Monoclinic CsRbLi3Br5 from first principles

This crystal was modelled from Cs2Li3I5 (C2/m) by replacing 50% of the Cs by Rb in an ordered pattern, then replacing I by Br.

How was it computed?
We optimised the atoms and lattice with plane-wave HSE06 in our DFT code, keeping the symmetry. We then ran G0W0@r2SCAN (VASP) on the result. For comparison we relaxed it with r2SCAN (our DFT code).

Computing times, on virtual CPUs of a shared AMD EPYC server
Method | k-points | One run
HSE06 (our DFT code) | 4×4×4 | 2.1 min on 2 CPUs
r2SCAN (our DFT code) | 6×6×6 | 2.2 min on 1 CPU
SCAN (GPAW) | 6×6×6 | not given
DSH (our DFT code) | 3×3×3 | 2.3 min on 1 CPU
G0W0@r2SCAN (VASP) | 3×3×3 | not given
evGW0@r2SCAN (VASP) | 3×3×3 | not given
One run is the wall time to compute the 10-atom cell from scratch, at fixed geometry with those k-points, plus any analysis of its bands, orbitals and charges, which differs between methods. One run of DSH (our DFT code) leaves out the run for its permittivity. Semilocal runs correct the energies, forces and stresses of HSE06 (our DFT code) for a coarse k-mesh, and a single run's time leaves them out.

The G0W0@r2SCAN gap is rough, as its basis and k-mesh aren't fully converged. The formation energy's elemental references include the Br2 molecule. The HSE06 k-mesh is coarse, which can put its gap about 0.05 eV off.

Where are the atoms?
The crystal is monoclinic (Cm). Its primitive cell in fractional coordinates:
a, b, c = 4.358, 8.009, 10.007 Å; α, β, γ = 67.48°, 102.58°, 105.79°
Li 0.0008 0.0003 0.0012
Li 0.5506 0.8063 0.2948
Li 0.4516 0.196 0.7071
Br 0.4916 0.4915 0.4918
Br 0.8701 0.0296 0.7106
Br 0.1376 0.9774 0.2977
Br 0.6002 0.2607 0.9398
Br 0.4005 0.7335 0.0675
Rb 0.8124 0.3607 0.264
Cs 0.1847 0.6439 0.7255

What is known of its stability?
At 0 K, HSE06 finds a vibration that is very soft or unstable, though PBEsol in our DFT code finds no imaginary vibration at the zone centre.

What does the calculation predict?
Method | Band gap (eV) | Formation energy (eV/atom) | Volume per atom (Å³) | Harmonic-mean electron mass (m_e)
HSE06 | 5.55 | −1.811 | 30.79 | n/a
G0W0@r2SCAN | 6.93 | n/a | n/a | n/a
r2SCAN | 5.13 | −1.943 | 30.27 | 0.375

In HSE06 the gap is direct. The self-consistent evGW0@r2SCAN in the program VASP gives a band gap of 7.05 eV. LDA in the program GPAW disagrees on the volume per atom, giving 27.26 Å³.